Relaxed structures: BaAg2GeSe3S

Biaxial strain was applied to BaAg2GeSe3S in the (010) plane. Positive strain is tensile. Indices refer to the conventional cell of the ordered crystal (Cm). On the tetragonal axes of the simpler crystal in which Se and S aren't told apart, (010) is of the type {110}. The atoms and the rest of the lattice relaxed, so that the only stress is the imposed one.

BaAg2GeSe3S (Cm), -1.5% biaxial strain in the (010) plane, relaxed in r2SCAN (VASP):
{"group": "Cm", "cell": {"a": 8.231, "b": 10.166, "c": 6.372, "beta": 129.73}, "sites": [["Ag", "4b", 0.4923, 0.2428, 0.5012], ["Ba", "2a", 0.0059, 0, 0.0099], ["Ge", "2a", 0.4989, 0, 0.9888], ["S", "2a", 0.4714, 0, 0.6197], ["Se", "2a", 0.3546, 0.5, 0.3873], ["Se", "4b", 0.3423, 0.1927, 0.9959]]}

BaAg2GeSe3S (Cm), -1.5% biaxial strain in the (010) plane, relaxed in PBEsol (VASP):
{"group": "Cm", "cell": {"a": 8.126, "b": 10.021, "c": 6.306, "beta": 129.88}, "sites": [["Ag", "4b", 0.4908, 0.2421, 0.5023], ["Ba", "2a", 0.0061, 0, 0.0077], ["Ge", "2a", 0.4988, 0, 0.9879], ["S", "2a", 0.4701, 0, 0.6134], ["Se", "2a", 0.3616, 0.5, 0.3911], ["Se", "4b", 0.3409, 0.1958, 0.9976]]}

BaAg2GeSe3S (Cm), -0.75% biaxial strain in the (010) plane, relaxed in r2SCAN (VASP):
{"group": "Cm", "cell": {"a": 8.294, "b": 10.102, "c": 6.42, "beta": 129.73}, "sites": [["Ag", "4b", 0.4934, 0.2427, 0.5011], ["Ba", "2a", 0.0063, 0, 0.0101], ["Ge", "2a", 0.4993, 0, 0.9889], ["S", "2a", 0.4709, 0, 0.6212], ["Se", "2a", 0.353, 0.5, 0.3856], ["Se", "4b", 0.3418, 0.1928, 0.996]]}

BaAg2GeSe3S (Cm), -0.75% biaxial strain in the (010) plane, relaxed in PBEsol (VASP):
{"group": "Cm", "cell": {"a": 8.188, "b": 9.958, "c": 6.354, "beta": 129.88}, "sites": [["Ag", "4b", 0.4921, 0.242, 0.502], ["Ba", "2a", 0.0066, 0, 0.0084], ["Ge", "2a", 0.4993, 0, 0.9881], ["S", "2a", 0.4698, 0, 0.615], ["Se", "2a", 0.3599, 0.5, 0.3897], ["Se", "4b", 0.3401, 0.1958, 0.9974]]}

BaAg2GeSe3S (Cm), +0.75% biaxial strain in the (010) plane, relaxed in r2SCAN (VASP):
{"group": "Cm", "cell": {"a": 8.419, "b": 9.979, "c": 6.517, "beta": 129.73}, "sites": [["Ag", "4b", 0.4948, 0.2426, 0.5015], ["Ba", "2a", 0.0076, 0, 0.01], ["Ge", "2a", 0.5, 0, 0.9889], ["S", "2a", 0.4697, 0, 0.6236], ["Se", "2a", 0.3501, 0.5, 0.3816], ["Se", "4b", 0.3415, 0.1931, 0.9964]]}

BaAg2GeSe3S (Cm), +0.75% biaxial strain in the (010) plane, relaxed in PBEsol (VASP):
{"group": "Cm", "cell": {"a": 8.312, "b": 9.837, "c": 6.45, "beta": 129.88}, "sites": [["Ag", "4b", 0.4942, 0.242, 0.5025], ["Ba", "2a", 0.0078, 0, 0.0085], ["Ge", "2a", 0.4998, 0, 0.9879], ["S", "2a", 0.4681, 0, 0.6171], ["Se", "2a", 0.3568, 0.5, 0.3855], ["Se", "4b", 0.3395, 0.1959, 0.9979]]}

BaAg2GeSe3S (Cm), +1.5% biaxial strain in the (010) plane, relaxed in r2SCAN (VASP):
{"group": "Cm", "cell": {"a": 8.482, "b": 9.92, "c": 6.566, "beta": 129.73}, "sites": [["Ag", "4b", 0.495, 0.2426, 0.5016], ["Ba", "2a", 0.0089, 0, 0.0105], ["Ge", "2a", 0.0003, 0.5, 0.9888], ["S", "2a", 0.4692, 0, 0.6249], ["Se", "2a", 0.3486, 0.5, 0.3796], ["Se", "4b", 0.3415, 0.1933, 0.9965]]}

BaAg2GeSe3S (Cm), +1.5% biaxial strain in the (010) plane, relaxed in PBEsol (VASP):
{"group": "Cm", "cell": {"a": 8.374, "b": 9.779, "c": 6.498, "beta": 129.88}, "sites": [["Ag", "4b", 0.4949, 0.242, 0.5031], ["Ba", "2a", 0.0089, 0, 0.0086], ["Ge", "2a", 0.5, 0, 0.9877], ["S", "2a", 0.4671, 0, 0.618], ["Se", "2a", 0.3553, 0.5, 0.3831], ["Se", "4b", 0.3395, 0.1961, 0.9983]]}

BaAg2GeSe3S (Cm), +1.5% biaxial strain in the (010) plane, other dimensions held, relaxed in r2SCAN (VASP):
{"group": "Cm", "cell": {"a": 8.482, "b": 10.04, "c": 6.566, "beta": 129.73}, "sites": [["Ag", "4b", 0.4955, 0.2425, 0.502], ["Ba", "2a", 0.007, 0, 0.0093], ["Ge", "2a", 0.4999, 0, 0.9888], ["S", "2a", 0.47, 0, 0.6253], ["Se", "2a", 0.3489, 0.5, 0.3792], ["Se", "4b", 0.3416, 0.1922, 0.9967]]}

BaAg2GeSe3S (Cm), +1.5% biaxial strain in the (010) plane, other dimensions held, relaxed in PBEsol (VASP):
{"group": "Cm", "cell": {"a": 8.374, "b": 9.897, "c": 6.498, "beta": 129.88}, "sites": [["Ag", "4b", 0.495, 0.2419, 0.503], ["Ba", "2a", 0.0074, 0, 0.008], ["Ge", "2a", 0.4997, 0, 0.9878], ["S", "2a", 0.4684, 0, 0.6188], ["Se", "2a", 0.3557, 0.5, 0.3831], ["Se", "4b", 0.3394, 0.195, 0.9981]]}
